HfTiN2 (P4/nmm)

This crystal was derived from NbN (Fm-3m) by replacing Nb by Cr, then replacing Cr by Hf, then making a 2 + 2 superlattice of Hf and Sc (001) planes, then replacing Sc by Ti.

We optimised the atoms and lattice with plane-wave PBE, keeping the symmetry. For comparison we relaxed it with the machine-learned potential PET-MAD-S 1.6 and r2SCAN.

Computing times, on virtual CPUs of a shared Intel Xeon (Granite Rapids) server
Method | k-points | One run
PBE | 12×12×4 | 57 s on 1 CPU
r2SCAN | 12×12×4 | 44 s on 1 CPU
PET-MAD-S 1.6 | n/a | under 1 s on 1 CPU
One run is the wall time to compute the 8-atom cell from scratch, at fixed geometry with those k-points, plus any analysis of its bands, orbitals and charges, which differs between methods.

The density of states is a broadened average over interpolated bands, and can be 20% or more from the value at the Fermi level itself.

The crystal is tetragonal (P4/nmm). Its primitive cell in POSCAR format:
HfTiN2
1.0
0 -3.1319 0
-3.1319 0 0
0 0 -8.8354
N Ti Hf
4 2 2
Direct
0 0 0.9946
0 0 0.5032
0.5 0.5 0.2468
0.5 0.5 0.7554
0.5 0.5 0.9879
0 0 0.7621
0.5 0.5 0.5121
0 0 0.2379

At 0 K, PBE finds no imaginary vibration at the zone centre.

Property | PBE | PET-MAD-S 1.6 | r2SCAN
Formation energy (eV/atom) | −1.661 | −1.941 | −1.895
Volume per atom (Å³) | 10.83 | 10.75 | 10.70
Bulk modulus (GPa) | 252 | 228 | n/a
Density of states at E_F (states/eV per atom) | 0.40 | n/a | 0.38
Shear modulus (GPa) | 160 | 139 | n/a
Debye temperature from elasticity (K) | 605 | 563 | n/a
Highest phonon at Γ (cm⁻¹) | 609 | 599 | n/a

It has no band gap in PBE, and the states at the Fermi level are mainly Ti d and Hf d.